Relaxed structures: ScAs

In ScAs, every As atom was replaced by Sb or Bi. Each began in the structure of ScAs, and the atoms and the lattice relaxed within its symmetry.

ScAs (Fm-3m), relaxed in RPBE (GPAW):
{"group": "Fm-3m", "cell": {"a": 5.531}, "sites": [["As", "4b", 0, 0, 0.5], ["Sc", "4a", 0, 0, 0]]}

ScAs (Fm-3m), relaxed in rev-vdW-DF2 (CP2K):
{"group": "Fm-3m", "cell": {"a": 5.47}, "sites": [["As", "4b", 0, 0, 0.5], ["Sc", "4a", 0, 0, 0]]}

ScSb (Fm-3m), relaxed in RPBE (GPAW):
{"group": "Fm-3m", "cell": {"a": 5.935}, "sites": [["Sb", "4b", 0, 0, 0.5], ["Sc", "4a", 0, 0, 0]]}

ScSb (Fm-3m), relaxed in rev-vdW-DF2 (CP2K):
{"group": "Fm-3m", "cell": {"a": 5.883}, "sites": [["Sb", "4b", 0, 0, 0.5], ["Sc", "4a", 0, 0, 0]]}

ScBi (Fm-3m), relaxed in PBE (VASP):
{"group": "Fm-3m", "cell": {"a": 6.033}, "sites": [["Bi", "4b", 0, 0, 0.5], ["Sc", "4a", 0, 0, 0]]}

ScBi (Fm-3m), relaxed in RPBE (GPAW):
{"group": "Fm-3m", "cell": {"a": 6.088}, "sites": [["Bi", "4b", 0, 0, 0.5], ["Sc", "4a", 0, 0, 0]]}

ScBi (Fm-3m), relaxed in rev-vdW-DF2 (CP2K):
{"group": "Fm-3m", "cell": {"a": 6.042}, "sites": [["Bi", "4b", 0, 0, 0.5], ["Sc", "4a", 0, 0, 0]]}

ScSb (Fm-3m), held on the lattice of ScAs, relaxed in PBE (VASP):
{"group": "Fm-3m", "cell": {"a": 5.489}, "sites": [["Sb", "4b", 0, 0, 0.5], ["Sc", "4a", 0, 0, 0]]}

ScSb (Fm-3m), held on the lattice of ScAs, relaxed in RPBE (GPAW):
{"group": "Fm-3m", "cell": {"a": 5.531}, "sites": [["Sb", "4b", 0, 0, 0.5], ["Sc", "4a", 0, 0, 0]]}

ScSb (Fm-3m), held on the lattice of ScAs, relaxed in r2SCAN (GPAW):
{"group": "Fm-3m", "cell": {"a": 5.478}, "sites": [["Sb", "4b", 0, 0, 0.5], ["Sc", "4a", 0, 0, 0]]}

ScSb (Fm-3m), held on the lattice of ScAs, relaxed in rev-vdW-DF2 (CP2K):
{"group": "Fm-3m", "cell": {"a": 5.47}, "sites": [["Sb", "4b", 0, 0, 0.5], ["Sc", "4a", 0, 0, 0]]}
